Relaxed structures: Fe3Al

In Fe3Al, every Fe atom was replaced by Mg, Co, Ru or Os. Each began in the structure of Fe3Al, and the atoms and the lattice relaxed within its symmetry.

Fe3Al (Fm-3m), spin-polarized, relaxed in AM05 (Quantum ESPRESSO):
{"group": "Fm-3m", "cell": {"a": 5.639}, "sites": [["Al", "4b", 0, 0, 0.5], ["Fe", "4a", 0, 0, 0], ["Fe", "8c", 0.25, 0.25, 0.25]]}

Mg3Al (Fm-3m), unstable to distortion according to a learned potential, relaxed in r2SCAN (our DFT code):
{"group": "Fm-3m", "cell": {"a": 6.894}, "sites": [["Al", "4b", 0, 0, 0.5], ["Mg", "4a", 0, 0, 0], ["Mg", "8c", 0.25, 0.25, 0.25]]}

Mg3Al (Fm-3m), unstable to distortion according to a learned potential, relaxed in PBEsol (our DFT code):
{"group": "Fm-3m", "cell": {"a": 6.898}, "sites": [["Al", "4b", 0, 0, 0.5], ["Mg", "4a", 0, 0, 0], ["Mg", "8c", 0.25, 0.25, 0.25]]}

Mg3Al (Fm-3m), unstable to distortion according to a learned potential, relaxed in AM05 (Quantum ESPRESSO):
{"group": "Fm-3m", "cell": {"a": 6.913}, "sites": [["Al", "4b", 0, 0, 0.5], ["Mg", "4a", 0, 0, 0], ["Mg", "8c", 0.25, 0.25, 0.25]]}

Mg3Al (Fm-3m), unstable to distortion according to a learned potential, relaxed in TM (VASP):
{"group": "Fm-3m", "cell": {"a": 6.838}, "sites": [["Al", "4b", 0, 0, 0.5], ["Mg", "4a", 0, 0, 0], ["Mg", "8c", 0.25, 0.25, 0.25]]}

Mg3Al (Fm-3m), unstable to distortion according to a learned potential, relaxed in revTPSS (VASP):
{"group": "Fm-3m", "cell": {"a": 6.901}, "sites": [["Al", "4b", 0, 0, 0.5], ["Mg", "4a", 0, 0, 0], ["Mg", "8c", 0.25, 0.25, 0.25]]}

Mg3Al (Fm-3m), unstable to distortion according to a learned potential, relaxed in HSE06 (our DFT code):
{"group": "Fm-3m", "cell": {"a": 6.927}, "sites": [["Al", "4b", 0, 0, 0.5], ["Mg", "4a", 0, 0, 0], ["Mg", "8c", 0.25, 0.25, 0.25]]}

Co3Al (Fm-3m), spin-polarized, relaxed in AM05 (Quantum ESPRESSO):
{"group": "Fm-3m", "cell": {"a": 5.579}, "sites": [["Al", "4b", 0, 0, 0.5], ["Co", "4a", 0, 0, 0], ["Co", "8c", 0.25, 0.25, 0.25]]}

Co3Al (Fm-3m), spin-polarized, relaxed in TM (VASP):
{"group": "Fm-3m", "cell": {"a": 5.614}, "sites": [["Al", "4b", 0, 0, 0.5], ["Co", "4a", 0, 0, 0], ["Co", "8c", 0.25, 0.25, 0.25]]}

Co3Al (Fm-3m), spin-polarized, relaxed in revTPSS (VASP):
{"group": "Fm-3m", "cell": {"a": 5.61}, "sites": [["Al", "4b", 0, 0, 0.5], ["Co", "4a", 0, 0, 0], ["Co", "8c", 0.25, 0.25, 0.25]]}

Ru3Al (Fm-3m), spin-polarized, relaxed in r2SCAN (our DFT code):
{"group": "Fm-3m", "cell": {"a": 6.061}, "sites": [["Al", "4b", 0, 0, 0.5], ["Ru", "4a", 0, 0, 0], ["Ru", "8c", 0.25, 0.25, 0.25]]}

Ru3Al (Fm-3m), spin-polarized, relaxed in AM05 (Quantum ESPRESSO):
{"group": "Fm-3m", "cell": {"a": 6.008}, "sites": [["Al", "4b", 0, 0, 0.5], ["Ru", "4a", 0, 0, 0], ["Ru", "8c", 0.25, 0.25, 0.25]]}

Ru3Al (Fm-3m), spin-polarized, relaxed in TM (VASP):
{"group": "Fm-3m", "cell": {"a": 6.037}, "sites": [["Al", "4b", 0, 0, 0.5], ["Ru", "4a", 0, 0, 0], ["Ru", "8c", 0.25, 0.25, 0.25]]}

Ru3Al (Fm-3m), spin-polarized, relaxed in revTPSS (VASP):
{"group": "Fm-3m", "cell": {"a": 6.017}, "sites": [["Al", "4b", 0, 0, 0.5], ["Ru", "4a", 0, 0, 0], ["Ru", "8c", 0.25, 0.25, 0.25]]}

Ru3Al (Fm-3m), spin-polarized, relaxed in HSE06 (our DFT code):
{"group": "Fm-3m", "cell": {"a": 6.043}, "sites": [["Al", "4b", 0, 0, 0.5], ["Ru", "4a", 0, 0, 0], ["Ru", "8c", 0.25, 0.25, 0.25]]}

Os3Al (Fm-3m), unstable to distortion according to a learned potential, relaxed in r2SCAN (our DFT code):
{"group": "Fm-3m", "cell": {"a": 6.085}, "sites": [["Al", "4b", 0, 0, 0.5], ["Os", "4a", 0, 0, 0], ["Os", "8c", 0.25, 0.25, 0.25]]}

Os3Al (Fm-3m), unstable to distortion according to a learned potential, relaxed in AM05 (Quantum ESPRESSO):
{"group": "Fm-3m", "cell": {"a": 6.059}, "sites": [["Al", "4b", 0, 0, 0.5], ["Os", "4a", 0, 0, 0], ["Os", "8c", 0.25, 0.25, 0.25]]}

Os3Al (Fm-3m), unstable to distortion according to a learned potential, relaxed in revTPSS (VASP):
{"group": "Fm-3m", "cell": {"a": 6.067}, "sites": [["Al", "4b", 0, 0, 0.5], ["Os", "4a", 0, 0, 0], ["Os", "8c", 0.25, 0.25, 0.25]]}

Os3Al (Fm-3m), unstable to distortion according to a learned potential, relaxed in HSE06 (our DFT code):
{"group": "Fm-3m", "cell": {"a": 6.063}, "sites": [["Al", "4b", 0, 0, 0.5], ["Os", "4a", 0, 0, 0], ["Os", "8c", 0.25, 0.25, 0.25]]}

Ru3Al (Fm-3m), held on the lattice of Fe3Al, relaxed in r2SCAN (our DFT code):
{"group": "Fm-3m", "cell": {"a": 5.786}, "sites": [["Al", "4b", 0, 0, 0.5], ["Ru", "4a", 0, 0, 0], ["Ru", "8c", 0.25, 0.25, 0.25]]}

Ru3Al (Fm-3m), held on the lattice of Fe3Al, relaxed in PBEsol (our DFT code):
{"group": "Fm-3m", "cell": {"a": 5.66}, "sites": [["Al", "4b", 0, 0, 0.5], ["Ru", "4a", 0, 0, 0], ["Ru", "8c", 0.25, 0.25, 0.25]]}

Ru3Al (Fm-3m), held on the lattice of Fe3Al, relaxed in AM05 (Quantum ESPRESSO):
{"group": "Fm-3m", "cell": {"a": 5.639}, "sites": [["Al", "4b", 0, 0, 0.5], ["Ru", "4a", 0, 0, 0], ["Ru", "8c", 0.25, 0.25, 0.25]]}

Ru3Al (Fm-3m), held on the lattice of Fe3Al, relaxed in TM (VASP):
{"group": "Fm-3m", "cell": {"a": 5.68}, "sites": [["Al", "4b", 0, 0, 0.5], ["Ru", "4a", 0, 0, 0], ["Ru", "8c", 0.25, 0.25, 0.25]]}

Ru3Al (Fm-3m), held on the lattice of Fe3Al, relaxed in revTPSS (VASP):
{"group": "Fm-3m", "cell": {"a": 5.677}, "sites": [["Al", "4b", 0, 0, 0.5], ["Ru", "4a", 0, 0, 0], ["Ru", "8c", 0.25, 0.25, 0.25]]}

Ru3Al (Fm-3m), held on the lattice of Fe3Al, relaxed in HSE06 (our DFT code):
{"group": "Fm-3m", "cell": {"a": 5.899}, "sites": [["Al", "4b", 0, 0, 0.5], ["Ru", "4a", 0, 0, 0], ["Ru", "8c", 0.25, 0.25, 0.25]]}
